Tetragonal RuRhAu2 from first principles

RuRhAu2 was built from RhPt (I41/amd) by replacing Pt by Au, then replacing 50% of the Rh by Ru in an ordered pattern.

Method
Structure relaxed by r2SCAN in our DFT code. Also run on that structure: RPA@r2SCAN (VASP). Relaxed separately: the hybrid HSE06 (our DFT code) and PBEsol (our DFT code).

Computing times, on virtual CPUs of a shared AMD EPYC server
Method | k-points | One run
r2SCAN (our DFT code) | 10×10×10 | 51 s on 1 CPU
r2SCAN (VASP) | 10×10×10 | not given
PBEsol (our DFT code) | 10×10×10 | 35 s on 1 CPU
r2SCAN+SOC (VASP) | 10×10×10 | not given
r2SCAN (our DFT code, second run) | 10×10×10 | 24 s on 1 CPU
OFR2 (VASP) | 10×10×10 | not given
HSE06 (our DFT code) | 8×8×8 | 51 s on 4 CPUs
HSE12s (our DFT code) | 8×8×8 | 49 s on 4 CPUs
RPA@r2SCAN (VASP) | n/a | not given
PBEsol+DMFT (w2dynamics) | 14×14×14 | not given
One run is the wall time to compute the 4-atom cell from scratch, at fixed geometry with those k-points, plus any analysis of its bands, orbitals and charges, which differs between methods. The RPA's time for a cell covers about twenty starts of its program, on the primitive cell and several k-meshes, which count as one run. DMFT's k-points and times are for primitive cells, which can have fewer atoms, and one run covers its bands and all the iterations of its loop.

The RPA's numerical error is about 5 meV per atom in a crystal with a clear gap and 15 in one without, or at times three times that, so it doesn't resolve smaller differences. HSE06 tends to make a metal's bands too wide and its moments too large, so a GGA is often nearer to measurement. The density of states is a broadened average over interpolated bands, and can be 20% or more from the value at the Fermi level itself.

Structure
The crystal is tetragonal (I-4m2). Its primitive cell in POSCAR format:
RuRhAu2
1.0
1.9757 1.9757 3.9535
1.9757 -1.9757 3.9535
3.9513 0 0
Ru Rh Au
1 1 2
Direct
0.25 0.25 0.25
0.5 0.5 0.5
0 0 0
0.75 0.75 0.75

Properties
Property | r2SCAN | HSE06 | PBEsol | RPA@r2SCAN
Formation energy (eV/atom) | 0.332 | 0.381 | 0.317 | 0.301
Volume per atom (Å³) | 15.43 | 15.28 | 15.11 | n/a
Bulk modulus (GPa) | n/a | 223 | 239 | n/a
Density of states at E_F (states/eV per atom) | 1.35 | 0.76 | 1.46 | n/a
Shear modulus (GPa) | n/a | n/a | 70 | n/a
Debye temperature from elasticity (K) | n/a | n/a | 281 | n/a
Highest phonon at Γ (cm⁻¹) | 194 | 204 | 202 | n/a

It has no band gap in r2SCAN, and the states at the Fermi level are mainly Ru d and Rh d. It has none in HSE06 or HSE12s either. Dynamical mean-field theory (PBEsol+DMFT in w2dynamics; U = 4.5 eV and J = 0.67 eV on Rh d; U = 4.7 eV and J = 0.62 eV on Ru d) describes the paramagnet at 600 K. Such results depend on U and J. The paramagnet is a Fermi liquid. It has a mass enhancement of 1.4 and no large unscreened d moment.

Stability
At 0 K, r2SCAN finds no imaginary vibration at the zone centre, though the machine-learned potential SevenNet-0 finds it unstable, with imaginary vibration at the zone centre (down to 81i cm⁻¹). In r2SCAN it is unstable against its elements.